Relaxed structures: Hf3VO8

In Hf3VO8, one O atom in 32 (site 3 of 3) was replaced by F, P or S. All runs used one cell of 48 atoms, in which the atoms and the lattice relaxed.

Hf3VO8 (C2/m), spin-polarized, relaxed in r2SCAN:
{"group": "C2/m", "cell": {"a": 9.449, "b": 6.336, "c": 4.755, "beta": 90.47}, "sites": [["Hf", "2a", 0, 0, 0], ["Hf", "4f", 0.25, 0.25, 0.5], ["O", "4i", 0.1462, 0.5, 0.2849], ["O", "4i", 0.1478, 0, 0.3179], ["O", "8j", 0.0971, 0.2616, 0.8112], ["V", "2b", 0, 0.5, 0]]}

F substituting for O (site 3 of 3) in Hf3VO8 (C2/m), 1 in 32, spin-polarized, relaxed in r2SCAN:
48
Lattice="0.0056 6.3418 4.7649 0.0056 -6.3418 4.7649 9.5002 0 0.0109" pbc="T T T"
Hf 0.002 0 0.001
O 6.123 0 1.345
O 1.423 0 1.487
Hf 2.293 -1.659 2.303
Hf 2.293 1.659 2.303
Hf 7.103 -1.57 2.359
Hf 7.103 1.57 2.359
O 3.341 -3.154 3.253
F 3.314 0 3.341
O 8.069 0 3.264
O 3.341 3.154 3.253
O 8.084 -3.126 3.403
O 8.084 3.126 3.403
O 0.939 -1.62 3.844
O 0.939 1.62 3.844
O 5.668 -4.82 3.869
O 0.929 -4.695 3.857
O 5.654 -1.478 3.87
O 5.654 1.478 3.87
O 0.929 4.695 3.857
O 5.668 4.82 3.869
Hf 4.747 -3.153 4.763
V 9.495 -3.153 4.764
Hf 9.497 0 4.77
Hf 4.747 3.153 4.763
V 9.495 3.153 4.764
V 4.948 0 4.959
O 3.837 -4.826 5.673
O 8.578 -4.696 5.679
O 8.577 -1.632 5.694
O 3.85 -1.472 5.663
O 3.85 1.472 5.663
O 8.577 1.632 5.694
O 8.578 4.696 5.679
O 3.837 4.826 5.673
O 1.426 -3.133 6.131
O 1.426 3.133 6.131
O 6.185 0 6.173
O 6.158 -3.149 6.281
O 1.421 0 6.274
O 6.158 3.149 6.281
Hf 2.392 -1.567 7.165
Hf 7.207 -1.643 7.228
Hf 2.392 1.567 7.165
Hf 7.207 1.643 7.228
O 8.092 0 8.056
O 3.381 0 8.184
V 4.756 0 9.533

F substituting for O (site 3 of 3) in Hf3VO8 (C2/m), 1 in 32, spin-polarized, relaxed in PBEsol:
48
Lattice="0.0148 6.2888 4.7638 0.0148 -6.2888 4.7638 9.503 0 0.0293" pbc="T T T"
V 4.749 0 0.018
O 6.175 0 1.368
O 1.409 0 1.492
Hf 2.296 -1.651 2.298
Hf 2.296 1.651 2.298
Hf 7.111 -1.554 2.372
Hf 7.111 1.554 2.372
O 3.347 -3.122 3.268
O 8.1 0 3.278
O 3.347 3.122 3.268
O 8.082 -3.104 3.424
F 3.294 0 3.357
O 8.082 3.104 3.424
O 0.927 -1.639 3.847
O 0.927 1.639 3.847
O 5.669 -4.791 3.869
O 0.921 -4.634 3.855
O 5.664 -1.453 3.881
O 5.664 1.453 3.881
O 0.921 4.634 3.855
O 5.669 4.791 3.869
Hf 4.757 -3.133 4.773
V 9.499 -3.126 4.776
Hf 9.506 0 4.793
Hf 4.757 3.133 4.773
V 9.499 3.126 4.776
V 4.961 0 4.962
O 3.853 -4.793 5.692
O 8.615 -4.62 5.694
O 8.601 -1.643 5.708
O 3.878 -1.449 5.677
O 3.878 1.449 5.677
O 8.601 1.643 5.708
O 8.615 4.62 5.694
O 3.853 4.793 5.692
O 1.451 -3.103 6.124
O 1.451 3.103 6.124
O 6.222 0 6.177
O 6.172 -3.126 6.284
O 1.429 0 6.263
O 6.172 3.126 6.284
Hf 7.21 -1.627 7.239
Hf 2.415 -1.548 7.172
Hf 2.415 1.548 7.172
Hf 7.21 1.627 7.239
O 8.116 0 8.075
O 3.353 0 8.182
Hf 0.035 0 9.521

P substituting for O (site 3 of 3) in Hf3VO8 (C2/m), 1 in 32, spin-polarized, relaxed in r2SCAN:
48
Lattice="0.0083 6.361 4.8068 0.0083 -6.361 4.8068 9.4814 0 0.017" pbc="T T T"
V 4.867 0 0.033
O 6.13 0 1.374
O 1.348 0 1.49
Hf 2.238 -1.708 2.139
Hf 2.238 1.708 2.139
Hf 7.23 -1.619 2.41
Hf 7.23 1.619 2.41
O 3.314 -3.09 3.309
O 8.163 0 3.273
O 3.314 3.09 3.309
O 7.966 -3.216 3.43
O 7.966 3.216 3.43
O 0.716 -1.887 3.742
O 0.716 1.887 3.742
O 5.647 -4.858 3.899
O 5.686 -1.418 3.92
P 2.903 0 3.948
O 5.686 1.418 3.92
O 5.647 4.858 3.899
O 0.98 -4.698 3.97
O 0.98 4.698 3.97
Hf 4.727 -3.165 4.819
V 9.484 -3.12 4.793
Hf 0.145 0 4.81
V 4.934 0 4.783
V 9.484 3.12 4.793
Hf 4.727 3.165 4.819
O 3.819 -4.8 5.697
O 8.618 -4.666 5.723
O 8.585 -1.577 5.703
O 8.585 1.577 5.703
O 8.618 4.666 5.723
O 3.819 4.8 5.697
O 3.995 -1.596 5.904
O 3.995 1.596 5.904
O 1.416 -2.994 6.174
O 1.416 2.994 6.174
O 6.206 -3.229 6.28
O 6.139 0 6.253
O 6.206 3.229 6.28
O 1.431 0 6.436
Hf 7.098 -1.598 7.184
Hf 7.098 1.598 7.184
Hf 2.491 -1.569 7.31
Hf 2.491 1.569 7.31
O 8.06 0 8.101
O 3.385 0 8.319
Hf 0.017 0 9.501

P substituting for O (site 3 of 3) in Hf3VO8 (C2/m), 1 in 32, spin-polarized, relaxed in PBEsol:
48
Lattice="0.0123 6.3256 4.7896 0.0123 -6.3256 4.7896 9.4565 0 0.0248" pbc="T T T"
V 4.853 0 0.045
O 6.135 0 1.39
O 1.355 0 1.456
Hf 2.226 -1.695 2.133
Hf 2.226 1.695 2.133
Hf 7.202 -1.599 2.421
Hf 7.202 1.599 2.421
O 3.307 -3.066 3.297
O 8.144 0 3.287
O 3.307 3.066 3.297
O 7.965 -3.204 3.445
O 7.965 3.204 3.445
O 0.726 -1.855 3.715
O 0.726 1.855 3.715
O 5.642 -4.843 3.889
O 5.671 -1.418 3.906
O 5.671 1.418 3.906
O 5.642 4.843 3.889
O 0.967 -4.637 3.956
P 2.866 0 3.954
O 0.967 4.637 3.956
Hf 4.726 -3.149 4.8
V 9.452 -3.102 4.795
Hf 0.194 0 4.753
V 4.91 0 4.795
Hf 4.726 3.149 4.8
V 9.452 3.102 4.795
O 3.821 -4.787 5.683
O 8.598 -4.653 5.713
O 8.58 -1.595 5.68
O 8.58 1.595 5.68
O 8.598 4.653 5.713
O 3.821 4.787 5.683
O 3.988 -1.585 5.886
O 3.988 1.585 5.886
O 1.398 -2.973 6.138
O 1.398 2.973 6.138
O 6.131 0 6.241
O 6.197 -3.212 6.265
O 6.197 3.212 6.265
O 1.416 0 6.425
Hf 7.093 -1.593 7.158
Hf 7.093 1.593 7.158
Hf 2.488 -1.559 7.289
Hf 2.488 1.559 7.289
O 8.064 0 8.056
O 3.366 0 8.292
Hf 9.472 0 9.491

S substituting for O (site 3 of 3) in Hf3VO8 (C2/m), 1 in 32, spin-polarized, relaxed in r2SCAN:
48
Lattice="0.026 6.3449 4.8014 0.026 -6.3449 4.8014 9.5127 0 0.0518" pbc="T T T"
O 6.155 0 1.373
O 1.337 0 1.498
Hf 2.274 -1.698 2.145
Hf 2.274 1.698 2.145
Hf 7.175 -1.592 2.451
Hf 7.175 1.592 2.451
O 3.326 -3.094 3.312
O 8.202 0 3.27
O 3.326 3.094 3.312
O 8.02 -3.177 3.459
O 8.02 3.177 3.459
O 0.753 -1.878 3.762
S 2.957 0 3.825
O 0.753 1.878 3.762
O 5.685 -4.846 3.9
O 5.709 -1.451 3.93
O 5.709 1.451 3.93
O 5.685 4.846 3.9
O 0.98 -4.703 3.961
O 0.98 4.703 3.961
Hf 4.785 -3.129 4.797
V 9.525 -3.121 4.844
Hf 0.185 0 4.757
Hf 4.785 3.129 4.797
V 9.525 3.121 4.844
V 4.989 0 5.022
O 3.858 -4.797 5.695
O 8.647 -4.616 5.74
O 8.645 -1.558 5.732
O 8.645 1.558 5.732
O 8.647 4.616 5.74
O 3.858 4.797 5.695
O 4.019 -1.562 5.895
O 4.019 1.562 5.895
O 1.443 -2.996 6.17
O 1.443 2.996 6.17
O 6.241 -3.193 6.304
O 6.238 0 6.276
O 6.241 3.193 6.304
O 1.471 0 6.38
Hf 7.219 -1.63 7.246
Hf 7.219 1.63 7.246
Hf 2.493 -1.565 7.302
Hf 2.493 1.565 7.302
O 8.12 0 8.149
O 3.425 0 8.305
V 4.905 0 9.625
Hf 9.539 0 9.594

S substituting for O (site 3 of 3) in Hf3VO8 (C2/m), 1 in 32, spin-polarized, relaxed in PBEsol:
48
Lattice="0.0286 6.3118 4.7864 0.0286 -6.3118 4.7864 9.4867 0 0.0569" pbc="T T T"
O 6.167 0 1.397
O 1.334 0 1.487
Hf 2.252 -1.693 2.138
Hf 2.252 1.693 2.138
Hf 7.152 -1.571 2.449
Hf 7.152 1.571 2.449
O 3.324 -3.072 3.301
O 8.184 0 3.282
O 3.324 3.072 3.301
O 8.004 -3.162 3.476
O 8.004 3.162 3.476
O 0.759 -1.854 3.728
O 0.759 1.854 3.728
S 2.938 0 3.823
O 5.675 -4.829 3.89
O 5.685 -1.425 3.929
O 5.685 1.425 3.929
O 5.675 4.829 3.89
O 0.973 -4.662 3.952
O 0.973 4.662 3.952
Hf 0.238 0 4.698
Hf 4.776 -3.122 4.785
V 9.481 -3.101 4.839
Hf 4.776 3.122 4.785
V 9.481 3.101 4.839
V 4.957 0 5.009
O 3.856 -4.782 5.684
O 8.631 -4.596 5.74
O 8.639 -1.564 5.712
O 8.639 1.564 5.712
O 8.631 4.596 5.74
O 3.856 4.782 5.684
O 4.017 -1.538 5.88
O 4.017 1.538 5.88
O 1.437 -2.966 6.136
O 1.437 2.966 6.136
O 6.226 -3.178 6.29
O 6.241 0 6.258
O 6.226 3.178 6.29
O 1.467 0 6.362
Hf 7.209 -1.619 7.215
Hf 7.209 1.619 7.215
Hf 2.483 -1.556 7.287
Hf 2.483 1.556 7.287
O 8.111 0 8.121
O 3.406 0 8.282
V 4.887 0 9.591
Hf 9.511 0 9.57
